Relaxed structures from a DFT study of Pb on Hf's site in HfZrO4 (Cmmm)

They can include metastable forms and reference structures, such as a clean host or a free molecule. Learned potentials proposed many of the starting structures, and made any amorphous part.

A periodic cell (Hf11O48PbZr12), relaxed in r2SCAN:
72
Lattice="6.855 -6.8707 0 -6.855 -6.8707 0 0 0 -9.7154" pbc="T T T"
Zr 0.001 -10.289 -8.094
O -3.418 -8.985 -8.096
O 3.419 -8.985 -8.096
O 0.001 -8.185 -8.094
Zr -3.403 -6.872 -8.086
Zr 3.405 -6.872 -8.085
O 0 -5.558 -8.094
O -3.418 -4.759 -8.096
O 3.421 -4.759 -8.096
Zr 0 -3.451 -8.095
O -0.001 -12.376 -8.022
O 0.001 -1.367 -8.022
O -1.348 -10.289 -6.472
O 1.349 -10.289 -6.473
O -4.768 -6.871 -6.484
O -2.076 -6.872 -6.465
Hf 0.001 -6.87 -6.472
O 2.078 -6.872 -6.466
O 4.77 -6.872 -6.483
O -1.347 -3.455 -6.473
O 1.349 -3.456 -6.473
Hf -3.426 -3.437 -6.476
Hf 3.427 -3.437 -6.477
Hf 0 0 -6.456
O 0.001 -12.417 -4.858
Zr 0.001 -10.295 -4.858
O -3.442 -8.983 -4.858
O 3.442 -8.983 -4.858
O 0.001 -8.193 -4.858
Zr -3.44 -6.873 -4.858
Zr 3.441 -6.873 -4.858
O 0.001 -5.551 -4.858
O -3.441 -4.762 -4.858
O 3.443 -4.762 -4.858
Zr 0.001 -3.447 -4.858
O 0.001 -1.327 -4.858
O -2.076 -6.873 -3.251
O 2.078 -6.872 -3.25
Hf 0.001 -0.003 -3.259
O -1.347 -10.288 -3.244
O 1.349 -10.289 -3.244
O -4.768 -6.872 -3.233
Hf 0.001 -6.872 -3.244
O 4.769 -6.872 -3.233
O -1.347 -3.455 -3.244
O 1.348 -3.455 -3.244
Hf -3.426 -3.437 -3.24
Hf 3.427 -3.437 -3.24
O 0.001 -12.376 -1.695
O 0.001 -1.367 -1.695
Zr 0 -10.29 -1.621
O -3.418 -8.985 -1.62
O 3.419 -8.985 -1.62
O 0.002 -8.186 -1.623
Zr -3.402 -6.873 -1.631
Zr 3.406 -6.872 -1.629
O 0.001 -5.558 -1.622
O -3.418 -4.759 -1.62
O 3.421 -4.759 -1.62
Zr 0 -3.453 -1.621
O -1.344 -10.311 -0.001
O 1.345 -10.313 0
O -4.724 -6.872 -0.001
O -2.071 -6.873 0
Hf 0.001 -6.871 0
O 2.073 -6.872 0
O 4.726 -6.873 -0.001
Hf -3.426 -3.437 -0.001
O -1.344 -3.432 0
O 1.345 -3.433 0
Hf 3.427 -3.437 0
Pb 0.001 -0.002 0

A periodic cell (Hf11O48PbZr12, charge +2), relaxed in r2SCAN:
72
Lattice="6.855 -6.8707 0 -6.855 -6.8707 0 0 0 -9.7154" pbc="T T T"
O -1.329 -10.356 -9.685
Hf 3.446 -10.277 -9.709
O -2.18 -6.876 -9.71
O 4.643 -6.816 -9.71
O -5.292 -6.218 -8.986
O 0.467 -12.468 -8.135
Zr 0.061 -10.211 -8.105
O -3.458 -8.927 -8.128
O 3.405 -8.946 -8.097
O -0.009 -8.19 -8.09
Zr 3.312 -6.841 -8.087
O -0.042 -5.597 -8.115
O -3.326 -4.713 -8.077
O 3.369 -4.735 -8.102
Zr 0.003 -3.526 -8.099
O -0.066 -1.394 -8.06
Zr -3.363 -6.818 -8.003
O 4.8 -6.807 -6.554
O -1.328 -10.395 -6.548
Hf -3.432 -10.283 -6.49
O 1.36 -10.27 -6.463
Hf 3.447 -10.265 -6.469
O -2.087 -6.845 -6.457
O -1.331 -3.439 -6.472
O 1.343 -3.447 -6.483
O -4.774 -6.924 -6.443
Hf 0.015 -6.865 -6.449
O 2.074 -6.865 -6.432
Hf 0.004 -0.124 -6.435
O 0.01 -12.454 -4.914
Zr -0.013 -10.329 -4.873
O -3.403 -8.967 -4.864
O -0.033 -8.228 -4.887
Zr -3.489 -6.846 -4.88
Zr 3.521 -6.839 -4.874
O -0.003 -5.584 -4.852
O -3.44 -4.744 -4.865
O 3.449 -4.738 -4.871
Zr -0.01 -3.49 -4.853
O 0.002 -1.345 -4.85
O 3.478 -8.952 -4.841
Hf 0.016 -13.697 -3.285
Hf -3.431 -10.291 -3.252
O 1.335 -10.333 -3.252
O -2.043 -6.873 -3.298
Hf 0.061 -6.946 -3.271
O 2.093 -6.876 -3.297
O 1.354 -3.501 -3.263
O -1.347 -10.337 -3.237
Hf 3.429 -10.288 -3.241
O -4.74 -6.834 -3.212
O 4.789 -6.84 -3.21
O -1.35 -3.5 -3.239
Zr -3.239 -6.842 -1.773
O 0.09 -1.448 -1.817
Zr 3.348 -6.846 -1.653
O 0.008 -12.469 -1.63
Zr 0.001 -10.364 -1.617
O 3.433 -8.963 -1.629
O -3.47 -8.924 -1.598
O -0.053 -8.232 -1.632
O -0.044 -5.628 -1.64
O -3.445 -4.774 -1.591
O 3.403 -4.735 -1.627
Zr 0.024 -3.556 -1.644
Pb -0.205 -0.296 -0.127
Hf -3.422 -10.298 -0.001
O 1.36 -10.258 -0.017
Hf -0.042 -6.918 -0.024
O 2.011 -6.867 -0.023
O -1.325 -3.383 -0.033
O 1.339 -3.443 -0.005

A periodic cell (Hf11O48PbZr12, charge -2), relaxed in r2SCAN:
72
Lattice="6.855 -6.8707 0 -6.855 -6.8707 0 0 0 -9.7154" pbc="T T T"
O -2.02 -6.876 -9.714
O -1.347 -3.417 -9.714
Zr 0 -10.294 -8.082
O -3.418 -8.991 -8.094
O 3.415 -8.99 -8.095
O 0.003 -8.179 -8.086
Zr -3.381 -6.871 -8.098
Zr 3.379 -6.87 -8.099
O 0.001 -5.567 -8.088
O -3.413 -4.752 -8.095
O 3.415 -4.751 -8.096
Zr 0 -3.452 -8.082
O 0.003 -12.273 -7.81
O 0.007 -1.477 -7.794
O -1.361 -10.219 -6.456
O 1.363 -10.219 -6.456
O -4.747 -6.869 -6.489
Hf 0 -6.87 -6.466
O 4.747 -6.87 -6.49
Hf 6.854 -6.869 -6.453
O -1.362 -3.528 -6.456
O 1.364 -3.53 -6.455
Hf -3.427 -3.437 -6.474
Hf 3.428 -3.437 -6.473
O -2.064 -6.872 -6.439
O 2.065 -6.871 -6.438
O 0.001 -12.388 -4.856
Zr 0.001 -10.304 -4.857
O -3.484 -8.984 -4.858
O 3.484 -8.985 -4.858
O 0.001 -8.189 -4.858
Zr -3.447 -6.871 -4.858
Zr 3.448 -6.872 -4.857
O 0.001 -5.556 -4.858
O -3.483 -4.759 -4.858
O 3.484 -4.759 -4.858
Zr 0.001 -3.438 -4.858
O 0.002 -1.355 -4.857
O -1.363 -10.219 -3.26
O 1.363 -10.22 -3.259
Hf -6.851 -6.871 -3.261
O -2.063 -6.872 -3.279
O 2.065 -6.872 -3.277
O -1.362 -3.528 -3.262
O 1.363 -3.529 -3.26
O -4.746 -6.87 -3.225
Hf 0.002 -6.872 -3.249
O 4.749 -6.871 -3.228
Hf -3.426 -3.436 -3.243
Hf 3.427 -3.437 -3.242
O -0.004 -12.273 -1.906
O -0.004 -1.477 -1.919
Zr 0 -10.295 -1.634
O -3.415 -8.99 -1.622
O 3.416 -8.991 -1.622
O 0.001 -8.18 -1.63
Zr -3.375 -6.871 -1.618
Zr 3.384 -6.871 -1.619
O -0.002 -5.566 -1.629
O -3.411 -4.751 -1.621
O 3.416 -4.752 -1.621
Zr 0 -3.452 -1.633
O -1.346 -10.321 0
O 1.347 -10.324 -0.002
O -4.545 -6.865 -0.001
Hf 0.001 -6.874 0
O 2.022 -6.871 -0.003
O 4.549 -6.872 0
Hf -3.428 -3.435 -0.001
O 1.347 -3.419 -0.001
Hf 3.428 -3.435 -0.001
Pb 0.003 -0.01 0.001

A periodic cell (Hf11O48PbZr12, charge -1, atomic moments summing to 0.9 μB), relaxed in r2SCAN:
72
Lattice="6.855 -6.8707 0 -6.855 -6.8707 0 0 0 -9.7154" pbc="T T T"
Zr 0 -10.29 -8.089
O -3.415 -8.989 -8.094
O 3.416 -8.989 -8.095
O 0.001 -8.181 -8.09
Zr -3.387 -6.872 -8.088
Zr 3.39 -6.872 -8.088
O 0.001 -5.563 -8.09
O -3.414 -4.756 -8.095
O 3.416 -4.756 -8.095
Zr 0 -3.453 -8.088
O 0 -12.32 -7.901
O 0.001 -1.424 -7.901
O -1.355 -10.252 -6.464
O 1.356 -10.253 -6.464
O -4.756 -6.872 -6.485
Hf 0.001 -6.872 -6.469
O 4.758 -6.872 -6.485
O -1.355 -3.492 -6.464
O 1.356 -3.491 -6.464
Hf -3.427 -3.437 -6.475
Hf 3.428 -3.437 -6.475
Hf 0.001 -0.001 -6.453
O -2.069 -6.872 -6.449
O 2.07 -6.872 -6.45
O 0.001 -12.399 -4.858
Zr 0.001 -10.298 -4.858
O -3.462 -8.984 -4.858
O 3.463 -8.984 -4.858
O 0.001 -8.19 -4.858
Zr -3.443 -6.872 -4.858
Zr 3.444 -6.872 -4.858
O 0.001 -5.554 -4.858
O -3.462 -4.76 -4.858
O 3.463 -4.76 -4.858
Zr 0.001 -3.446 -4.858
O 0.001 -1.345 -4.858
O -1.355 -10.253 -3.252
O 1.356 -10.253 -3.252
O -2.068 -6.872 -3.267
O 2.07 -6.872 -3.266
O -1.355 -3.491 -3.252
O 1.356 -3.492 -3.252
Hf 0.001 -0.001 -3.262
O -4.756 -6.872 -3.23
Hf 0.001 -6.872 -3.247
O 4.758 -6.872 -3.231
Hf -3.427 -3.437 -3.241
Hf 3.428 -3.437 -3.241
O 0.001 -12.32 -1.815
O 0.001 -1.424 -1.815
Zr 0.001 -10.291 -1.627
O -3.415 -8.988 -1.622
O 3.416 -8.989 -1.622
O 0.001 -8.181 -1.626
Zr -3.387 -6.872 -1.629
Zr 3.39 -6.872 -1.628
O 0.001 -5.563 -1.626
O -3.414 -4.756 -1.622
O 3.416 -4.756 -1.621
Zr 0.001 -3.453 -1.628
O -1.345 -10.318 0
O 1.346 -10.319 0
Pb -6.852 -6.871 -0.001
O -4.62 -6.872 0
O -2.045 -6.873 0
Hf 0.001 -6.871 0
O 2.048 -6.872 0
O 4.624 -6.873 0
Hf -3.427 -3.437 -0.001
O -1.345 -3.425 0
O 1.346 -3.425 0
Hf 3.428 -3.437 -0.001

A periodic cell (Hf11O48PbZr12, charge +1, atomic moments summing to 0.9 μB), relaxed in r2SCAN:
72
Lattice="6.855 -6.8707 0 -6.855 -6.8707 0 0 0 -9.7154" pbc="T T T"
O -1.331 -10.346 -9.688
Hf 3.449 -10.269 -9.705
O -2.196 -6.881 -9.709
O 4.615 -6.802 -9.711
O -5.248 -6.145 -8.904
O 0.501 -12.441 -8.086
Zr 0.059 -10.221 -8.107
O -3.463 -8.922 -8.121
O 3.412 -8.94 -8.093
O -0.02 -8.199 -8.087
Zr 3.328 -6.833 -8.106
O -0.055 -5.61 -8.123
O -3.278 -4.692 -8.071
O 3.367 -4.724 -8.109
Zr 0.001 -3.529 -8.084
Zr -3.377 -6.803 -8
O -0.049 -1.474 -7.893
O -1.328 -10.392 -6.551
O 4.787 -6.786 -6.551
Hf -3.434 -10.283 -6.488
Hf 3.455 -10.261 -6.465
O 1.366 -10.244 -6.464
Hf 0.013 -6.857 -6.453
O -2.094 -6.837 -6.45
O 1.355 -3.517 -6.47
O -4.768 -6.919 -6.424
O 2.066 -6.862 -6.439
O -1.335 -3.494 -6.449
Hf -0.001 -0.099 -6.436
O 0.009 -12.426 -4.911
Zr -0.007 -10.326 -4.872
O -3.419 -8.966 -4.865
O -0.045 -8.222 -4.893
Zr -3.49 -6.841 -4.874
Zr 3.503 -6.833 -4.878
O -0.005 -5.591 -4.851
O -3.468 -4.74 -4.863
O 3.469 -4.734 -4.87
O 0.005 -1.349 -4.875
O 3.501 -8.948 -4.84
Zr -0.004 -3.478 -4.849
Hf 0.005 -13.689 -3.283
Hf -3.428 -10.291 -3.254
O 1.344 -10.285 -3.261
O -2.047 -6.874 -3.291
Hf 0.063 -6.948 -3.269
O 2.088 -6.876 -3.292
O -1.362 -3.563 -3.254
O 1.368 -3.562 -3.271
O -1.35 -10.302 -3.244
Hf 3.431 -10.283 -3.241
O -4.737 -6.833 -3.209
O 4.771 -6.821 -3.225
O 0.032 -1.529 -2.011
Zr -3.249 -6.837 -1.773
O 0.02 -12.42 -1.717
Zr 0.022 -3.561 -1.652
Zr 0.006 -10.382 -1.624
O 3.449 -8.961 -1.63
O -3.485 -8.919 -1.6
O -0.062 -8.232 -1.635
Zr 3.372 -6.838 -1.641
O -0.062 -5.637 -1.637
O -3.451 -4.768 -1.585
O 3.41 -4.724 -1.622
Pb -0.154 -0.41 -0.142
Hf -3.421 -10.286 -0.001
O 1.365 -10.248 -0.015
Hf -0.051 -6.933 -0.026
O 1.995 -6.869 -0.028
O -1.319 -3.368 -0.033
O 1.336 -3.43 -0.008

A periodic cell (Hf23O96PbZr24), relaxed in r2SCAN:
144
Lattice="-13.71 0 0 -6.855 -6.8707 9.7154 -6.855 6.8707 9.7154" pbc="T T T"
O -11.575 0.001 0
O -8.931 0 0
Hf -6.855 0 0
O -4.78 0.001 0
O -2.136 0 0
Pb 0 0 0
Zr -10.262 0 1.635
Zr -3.448 0 1.635
O -15.797 0 3.243
O -11.624 0.001 3.243
Hf -6.855 0 3.239
Hf -13.71 0.001 3.281
O -8.932 0 3.252
O -4.778 0 3.252
Zr -6.855 -3.429 4.856
O -17.132 -2.111 4.857
O -10.288 -2.112 4.857
O -13.71 -1.325 4.88
O -6.855 -1.32 4.856
Zr -17.133 0 4.865
Zr -10.287 0 4.865
O -13.71 1.326 4.881
O -6.855 1.321 4.856
O -17.132 2.112 4.857
O -10.288 2.112 4.857
Zr -6.855 3.43 4.856
Hf -17.139 -3.434 6.477
O -15.057 -3.437 6.479
O -12.364 -3.437 6.479
Hf -10.281 -3.433 6.477
O -8.203 -3.42 6.47
O -5.508 -3.42 6.47
O -15.791 0 6.485
Hf -13.71 0 6.495
O -11.629 0 6.484
O -8.937 0 6.479
Hf -6.855 0 6.474
O -4.774 0.001 6.479
Hf -17.139 3.434 6.477
O -15.057 3.438 6.479
O -12.364 3.438 6.479
Hf -10.281 3.434 6.477
O -8.203 3.421 6.47
O -5.508 3.42 6.47
O -6.855 -5.507 8.011
O -6.855 5.507 8.011
O -13.71 -5.549 8.095
O -17.131 -4.758 8.092
O -10.289 -4.758 8.092
Zr -13.71 -3.438 8.097
Zr -6.855 -3.421 8.095
O -17.14 -2.113 8.1
O -10.281 -2.113 8.1
O -13.71 -1.325 8.103
O -6.855 -1.315 8.096
Zr -17.141 0 8.1
Zr -10.28 0 8.1
O -13.71 1.325 8.103
O -6.855 1.316 8.096
O -17.14 2.113 8.1
O -10.281 2.113 8.1
Zr -13.71 3.439 8.097
Zr -6.855 3.421 8.095
O -17.132 4.758 8.092
O -10.289 4.758 8.092
O -13.71 5.55 8.095
O -19.22 -3.443 9.716
Hf -17.138 -3.442 9.716
O -15.056 -3.438 9.716
O -12.364 -3.438 9.716
Hf -10.283 -3.442 9.716
O -8.2 -3.442 9.716
O -18.486 0 9.716
O -15.792 0 9.716
Hf -13.71 0 9.716
O -11.629 0 9.716
O -8.934 0 9.716
Hf -6.855 0 9.716
O -19.22 3.443 9.716
Hf -17.138 3.442 9.716
O -15.056 3.439 9.716
O -12.364 3.439 9.716
Hf -10.283 3.442 9.716
O -8.2 3.443 9.716
O -13.71 -5.549 11.336
O -17.131 -4.758 11.34
O -10.289 -4.758 11.34
Zr -20.565 -3.42 11.337
Zr -13.71 -3.438 11.335
O -17.14 -2.113 11.332
O -10.281 -2.113 11.332
O -20.565 -1.315 11.336
O -13.71 -1.325 11.328
Zr -17.14 0 11.332
Zr -10.28 0 11.332
O -20.565 1.316 11.336
O -13.71 1.325 11.328
O -17.139 2.113 11.332
O -10.28 2.113 11.332
Zr -20.565 3.421 11.337
Zr -13.71 3.439 11.335
O -17.132 4.758 11.34
O -10.289 4.758 11.34
O -13.71 5.55 11.336
O -20.566 -5.507 11.42
O -20.565 5.507 11.421
O -15.791 0 12.947
Hf -13.71 0 12.936
O -11.629 0.001 12.947
O -21.912 -3.42 12.961
O -19.218 -3.42 12.961
Hf -17.139 -3.434 12.955
O -15.057 -3.437 12.952
O -12.364 -3.437 12.952
Hf -10.281 -3.434 12.955
O -22.647 0 12.953
Hf -20.565 0 12.957
O -18.484 0 12.952
O -21.912 3.42 12.961
O -19.218 3.42 12.961
Hf -17.139 3.434 12.955
O -15.057 3.438 12.952
O -12.364 3.438 12.952
Hf -10.281 3.434 12.955
Zr -20.565 -3.429 14.576
O -17.132 -2.111 14.574
O -10.288 -2.111 14.574
O -20.565 -1.32 14.575
O -13.71 -1.325 14.551
Zr -17.133 0 14.566
Zr -10.287 0 14.566
O -20.565 1.321 14.575
O -13.71 1.326 14.551
O -17.132 2.112 14.574
O -10.288 2.112 14.574
Zr -20.565 3.43 14.576
O -22.642 0 16.18
Hf -20.565 0 16.192
O -18.488 0.001 16.179
O -15.797 0 16.188
Hf -13.71 0 16.15
O -11.624 0 16.188
Zr -23.972 0 17.797
Zr -17.158 0 17.797

A periodic cell (Hf23O96PbZr24, charge -2), relaxed in r2SCAN:
144
Lattice="-13.71 0 0 -6.855 -6.8707 9.7154 -6.855 6.8707 9.7154" pbc="T T T"
Hf -6.855 -0.001 0
O -4.831 0 -0.001
Zr -10.245 0.001 1.622
Zr -3.467 0.001 1.622
O -15.816 0 3.252
Hf -13.71 0.001 3.303
O -11.604 0.001 3.252
O -8.917 0 3.279
Hf -6.855 0 3.252
O -4.793 0 3.279
O -17.109 -2.112 4.849
O -10.312 -2.113 4.849
O -17.108 2.112 4.849
O -10.311 2.113 4.849
Zr -13.71 -3.437 4.859
Zr -6.855 -3.433 4.856
O -6.855 -1.32 4.854
Zr -17.128 0 4.855
Zr -10.292 0 4.855
O -13.71 1.341 4.95
O -6.855 1.319 4.854
Zr -13.71 3.438 4.86
Zr -6.855 3.433 4.856
O -13.709 -1.341 4.951
O -5.494 -3.35 6.446
O -8.215 -3.349 6.446
O -8.216 3.345 6.445
O -5.494 3.345 6.446
Hf -17.143 -3.425 6.474
O -15.059 -3.447 6.486
O -12.361 -3.448 6.486
Hf -10.277 -3.425 6.474
O -15.795 0 6.498
Hf -13.71 0 6.511
O -11.625 0.001 6.498
O -8.937 0 6.482
Hf -6.855 0 6.479
O -4.773 0 6.482
Hf -17.143 3.425 6.475
O -15.059 3.448 6.486
O -12.361 3.447 6.486
Hf -10.276 3.425 6.475
O -6.857 -5.411 7.765
O -6.856 5.405 7.756
O -13.711 -5.548 8.088
O -17.125 -4.75 8.079
O -10.292 -4.75 8.08
Zr -13.71 -3.448 8.094
Zr -6.855 -3.438 8.082
O -17.139 -2.113 8.11
O -10.281 -2.113 8.11
O -13.71 -1.334 8.121
O -6.855 -1.31 8.096
Zr -17.145 0 8.098
Zr -10.275 0 8.098
O -13.71 1.334 8.121
O -6.855 1.307 8.097
O -17.139 2.113 8.111
O -10.281 2.113 8.111
Zr -13.71 3.448 8.094
Zr -6.855 3.434 8.081
O -17.128 4.751 8.08
O -10.292 4.751 8.08
O -13.71 5.547 8.088
O -18.257 -6.865 9.715
O -9.162 -6.868 9.716
O -19.222 -3.477 9.715
Hf -17.143 -3.456 9.716
O -15.059 -3.454 9.716
O -12.361 -3.454 9.716
Hf -10.277 -3.455 9.716
O -8.198 -3.476 9.716
O -18.485 0 9.715
O -15.794 0 9.715
Hf -13.71 0 9.716
O -11.626 0 9.716
O -8.934 -0.001 9.716
Hf -6.855 -0.003 9.716
O -19.222 3.477 9.715
Hf -17.143 3.456 9.715
O -15.059 3.455 9.716
O -12.361 3.454 9.716
Hf -10.277 3.456 9.715
O -8.197 3.478 9.716
O -15.734 6.869 9.716
Pb -6.855 6.862 9.716
O -13.71 -5.548 11.343
Zr -20.565 -3.438 11.35
Zr -13.71 -3.449 11.337
O -17.139 -2.113 11.321
O -10.281 -2.113 11.321
O -20.565 -1.31 11.335
O -13.71 -1.334 11.31
Zr -17.144 0 11.333
Zr -10.275 0 11.333
O -20.565 1.307 11.334
O -13.71 1.333 11.31
O -17.139 2.113 11.32
O -10.28 2.113 11.32
Zr -20.565 3.434 11.35
Zr -13.71 3.448 11.337
O -13.709 5.547 11.343
O -17.126 -4.75 11.352
O -10.293 -4.75 11.352
O -17.129 4.751 11.351
O -10.293 4.751 11.352
O -20.565 -5.411 11.666
O -20.563 5.405 11.674
O -15.059 -3.448 12.945
O -12.361 -3.448 12.945
O -22.647 0 12.949
O -18.483 0 12.949
O -15.795 0 12.933
Hf -13.71 0 12.92
O -11.625 0 12.933
O -15.059 3.448 12.945
O -12.361 3.447 12.945
Hf -17.143 -3.425 12.957
Hf -10.277 -3.425 12.957
O -21.925 -3.349 12.985
O -19.204 -3.349 12.985
Hf -20.565 0 12.952
O -21.926 3.346 12.985
O -19.204 3.345 12.986
Hf -17.143 3.425 12.957
Hf -10.277 3.425 12.957
O -13.71 -1.341 14.481
O -13.711 1.341 14.481
O -17.109 -2.112 14.582
O -10.312 -2.112 14.582
O -20.564 -1.32 14.577
Zr -17.128 0 14.576
Zr -10.292 0 14.576
O -20.565 1.319 14.577
O -17.108 2.113 14.582
O -10.311 2.113 14.582
Hf -13.709 0.001 16.129
O -22.627 0 16.151
Hf -20.564 0 16.179
O -18.503 0 16.152
O -15.816 0.001 16.179
O -11.604 0.002 16.179
Zr -23.952 0.001 17.809
Zr -17.175 0.001 17.809

A periodic cell (Hf23O96PbZr24, charge -1, atomic moments summing to 0.9 μB), relaxed in r2SCAN:
144
Lattice="-13.71 0 0 -6.855 -6.8707 9.7154 -6.855 6.8707 9.7154" pbc="T T T"
O -11.485 0 0
O -8.905 0 0
Hf -6.855 0 0
O -4.805 0 0
O -2.225 0 0
Pb 0 0 0
Zr -10.252 0 1.628
Zr -3.458 0 1.629
O -15.807 0 3.245
O -11.613 0 3.244
Hf -6.855 0 3.244
Hf -13.71 0 3.282
O -8.924 0 3.263
O -4.786 0 3.263
Zr -6.855 -3.43 4.858
O -17.122 -2.112 4.853
O -10.299 -2.112 4.853
O -13.71 -1.334 4.907
O -6.855 -1.32 4.855
Zr -17.131 0 4.859
Zr -10.289 0 4.858
O -13.71 1.334 4.907
O -6.855 1.32 4.855
O -17.122 2.112 4.853
O -10.298 2.112 4.853
Zr -6.855 3.43 4.858
Hf -17.14 -3.429 6.476
O -15.056 -3.442 6.482
O -12.364 -3.442 6.482
Hf -10.28 -3.429 6.476
O -8.21 -3.384 6.46
O -5.5 -3.385 6.46
O -15.794 0 6.49
Hf -13.71 0 6.493
O -11.626 0 6.489
O -8.937 0 6.48
Hf -6.855 0 6.477
O -4.773 0 6.479
Hf -17.14 3.429 6.476
O -15.056 3.442 6.482
O -12.364 3.442 6.482
Hf -10.28 3.429 6.476
O -8.21 3.385 6.46
O -5.5 3.384 6.46
O -6.855 -5.454 7.887
O -6.854 5.455 7.887
O -13.71 -5.548 8.093
O -17.128 -4.755 8.086
O -10.291 -4.755 8.086
Zr -13.71 -3.441 8.097
Zr -6.855 -3.427 8.086
O -17.14 -2.113 8.105
O -10.281 -2.113 8.105
O -13.71 -1.326 8.108
O -6.855 -1.312 8.096
Zr -17.143 0 8.099
Zr -10.277 0 8.099
O -13.71 1.326 8.108
O -6.855 1.312 8.096
O -17.139 2.113 8.105
O -10.28 2.113 8.105
Zr -13.71 3.442 8.097
Zr -6.855 3.428 8.087
O -17.128 4.755 8.086
O -10.292 4.755 8.086
O -13.71 5.548 8.093
O -19.222 -3.459 9.716
O -8.198 -3.458 9.715
Hf -17.14 -3.447 9.716
O -15.057 -3.444 9.715
O -12.363 -3.444 9.716
Hf -10.28 -3.447 9.716
O -18.485 0 9.716
O -15.792 0 9.716
Hf -13.71 0 9.716
O -11.628 0 9.716
O -8.935 0 9.716
Hf -6.855 0 9.716
Hf -17.14 3.448 9.716
O -15.057 3.445 9.715
O -12.363 3.444 9.716
Hf -10.28 3.448 9.716
O -19.222 3.458 9.716
O -8.198 3.459 9.716
O -13.71 -5.548 11.338
O -17.128 -4.755 11.345
O -10.291 -4.755 11.345
Zr -20.565 -3.427 11.345
Zr -13.71 -3.442 11.335
O -17.14 -2.113 11.326
O -10.281 -2.113 11.326
O -20.565 -1.312 11.335
O -13.71 -1.326 11.323
Zr -17.143 0 11.332
Zr -10.277 0 11.332
O -20.565 1.312 11.335
O -13.71 1.326 11.323
O -17.139 2.113 11.326
O -10.28 2.113 11.326
Zr -20.565 3.428 11.345
Zr -13.71 3.442 11.335
O -17.128 4.755 11.345
O -10.292 4.755 11.345
O -13.71 5.548 11.338
O -20.566 -5.454 11.545
O -20.565 5.455 11.544
O -15.056 -3.442 12.949
O -12.364 -3.442 12.949
O -15.794 0 12.942
Hf -13.71 0 12.938
O -11.626 0 12.941
O -15.056 3.442 12.949
O -12.364 3.442 12.949
O -21.92 -3.384 12.972
O -19.21 -3.384 12.972
Hf -17.14 -3.429 12.955
Hf -10.28 -3.429 12.955
O -22.647 0 12.952
Hf -20.565 0 12.954
O -18.483 0 12.951
O -21.92 3.385 12.972
O -19.21 3.385 12.972
Hf -17.14 3.429 12.955
Hf -10.28 3.429 12.955
O -13.71 -1.334 14.524
O -13.71 1.334 14.524
Zr -20.565 -3.43 14.573
O -17.122 -2.112 14.579
O -10.299 -2.112 14.579
O -20.565 -1.32 14.576
Zr -17.131 0 14.573
Zr -10.289 0 14.572
O -20.565 1.32 14.576
O -17.121 2.112 14.578
O -10.298 2.112 14.578
Zr -20.565 3.43 14.573
Hf -13.71 0 16.15
O -22.634 0 16.168
Hf -20.565 0 16.187
O -18.496 0 16.168
O -15.807 0 16.186
O -11.613 0 16.186
Zr -23.962 0 17.802
Zr -17.168 0 17.803

A periodic cell (Hf11O48PbZr12), relaxed in HSE06:
72
Lattice="6.855 -6.8707 0 -6.855 -6.8707 0 0 0 -9.7154" pbc="T T T"
Zr 0.001 -10.296 -8.097
O -3.421 -8.978 -8.096
O 3.423 -8.978 -8.096
O 0.001 -8.196 -8.096
Zr -3.411 -6.872 -8.085
Zr 3.413 -6.872 -8.085
O 0.001 -5.548 -8.096
O -3.42 -4.767 -8.096
O 3.422 -4.767 -8.096
Zr 0 -3.447 -8.097
O -0.001 -12.381 -8.045
O 0.001 -1.363 -8.045
O -1.333 -10.293 -6.474
O 1.335 -10.293 -6.474
Hf -6.854 -6.87 -6.461
O -4.758 -6.872 -6.481
O -2.089 -6.872 -6.469
Hf 0.001 -6.872 -6.476
O 2.092 -6.872 -6.469
O 4.759 -6.873 -6.48
O -1.334 -3.451 -6.473
O 1.336 -3.451 -6.474
Hf -3.428 -3.438 -6.477
Hf 3.429 -3.437 -6.476
O 0.001 -12.41 -4.858
Zr 0.001 -10.296 -4.857
O -3.44 -8.977 -4.858
O 3.441 -8.977 -4.858
O 0.001 -8.198 -4.858
Zr -3.437 -6.872 -4.859
Zr 3.438 -6.872 -4.856
O 0.001 -5.546 -4.858
O -3.439 -4.768 -4.858
O 3.441 -4.768 -4.858
Zr 0.001 -3.447 -4.858
O 0.001 -1.334 -4.858
Hf 0.001 0 -3.255
O -1.334 -10.292 -3.242
O 1.336 -10.293 -3.242
O -4.757 -6.873 -3.236
O -2.09 -6.872 -3.247
Hf 0.001 -6.873 -3.24
O 2.091 -6.872 -3.247
O 4.76 -6.873 -3.236
O -1.335 -3.451 -3.243
O 1.336 -3.451 -3.242
Hf -3.428 -3.437 -3.24
Hf 3.429 -3.438 -3.239
O 0.001 -12.381 -1.672
O 0.002 -1.363 -1.671
Zr 0 -10.296 -1.619
O -3.421 -8.978 -1.62
O 3.422 -8.978 -1.62
O 0.001 -8.196 -1.62
Zr -3.411 -6.872 -1.63
Zr 3.413 -6.872 -1.631
O 0 -5.548 -1.62
O -3.42 -4.767 -1.62
O 3.422 -4.767 -1.62
Zr 0.001 -3.449 -1.62
O -1.333 -10.309 -0.001
O 1.334 -10.31 0
Pb -6.854 -6.869 0
O -4.729 -6.872 0
O -2.089 -6.872 0
Hf 0.001 -6.872 0
O 2.092 -6.872 -0.001
O 4.731 -6.873 -0.001
Hf -3.428 -3.437 0
O -1.333 -3.434 -0.001
O 1.334 -3.435 -0.001
Hf 3.429 -3.437 -0.001
